Crystal record: TiMnFe2Ir2Al2 (I-4)

This crystal was derived from TiMnFe2Ir2Al2 (P-4m2) by rearranging the Al and Ti atoms into a pattern of space group I-4.

VASP relaxed the cell in PBEsol, with PBE PAW potentials (Al, Ti_sv, Mn_pv, Fe, Ir), a 500 eV cutoff, Gaussian smearing of 0.1 eV. That geometry also served for rMS-RPBEl (VASP). A copy was also relaxed with the machine-learned potential PET-OMat-S.

Computing times, on virtual CPUs of a shared Intel Xeon server
Method | k-points | One run
PBEsol (VASP) | 6×6×6 | not given
rMS-RPBEl (VASP) | 6×6×6 | not given
r2SCAN (VASP) | 6×6×6 | not given
PET-OMat-S | n/a | under 1 s on 1 CPU
PBEsol+DMFT (w2dynamics) | 6×6×6 | 15 min on 16 CPUs
One run is the wall time to compute the 16-atom cell from scratch, at fixed geometry with those k-points, plus any analysis of its bands, orbitals and charges, which differs between methods. DMFT's k-points and times are for primitive cells, which can have fewer atoms, and one run covers its bands and all the iterations of its loop.

The formation energy's elemental references include antiferromagnetic fcc Mn. rMS-RPBEl is a regularised meta-GGA “made simple”, meant for molecules on metals. The density of states is a broadened average over interpolated bands, and can be 20% or more from the value at the Fermi level itself. Bulk TiMnFe2Ir2Al2 (I-4 order) was computed with parallel spins. At its relaxed geometry under PBEsol, one antiparallel start ends within 15 meV per magnetic atom, so the true order is left open.

The crystal is tetragonal, I-4 (No. 82), with a = 5.874 Å, c = 11.746 Å. Its sites are Al 2c (0, 1/2, 1/4), 2a (0, 0, 0), 4e (0, 0, 0.2526); Ti 2d (1/2, 0, 1/4), 2b (0, 0, 1/2); Mn 4f (1/2, 0, 0.0024); Fe 8g (0.250, 0.251, 0.3779); Ir 8g (0.244, 0.250, 0.1254).

Property | PBEsol | PET-OMat-S | rMS-RPBEl
Formation energy (eV/atom) | −0.558 | −0.560 | n/a
Spin moment per atom (μB) | 0.39 | n/a | 0.39
Volume per atom (Å³) | 12.66 | 13.03 | n/a
Bulk modulus (GPa) | n/a | 178 | n/a
Density of states within 0.4 eV of E_F (states/eV per atom) | 0.59 | n/a | 0.45

It has no band gap in PBEsol, and the states at the Fermi level are mainly Fe d and Mn d. Dynamical mean-field theory (PBEsol+DMFT in w2dynamics; U = 6.6 eV and J = 0.82 eV on Fe d; U = 6 eV and J = 0.76 eV on Mn d; U = 3.7 eV and J = 0.57 eV on Ti d) describes the paramagnet at 600 K. Such results depend on U and J. The paramagnet is a bad metal, in which d electrons of Mn scatter too strongly to form quasiparticles, so it has no mass enhancement. It has unscreened d moments of up to 3.1 μB.

At 0 K, PET-OMat-S finds no imaginary vibration in a supercell of 64 atoms. In PBEsol another ordering, of space group P-4m2, lies 44 meV/atom lower.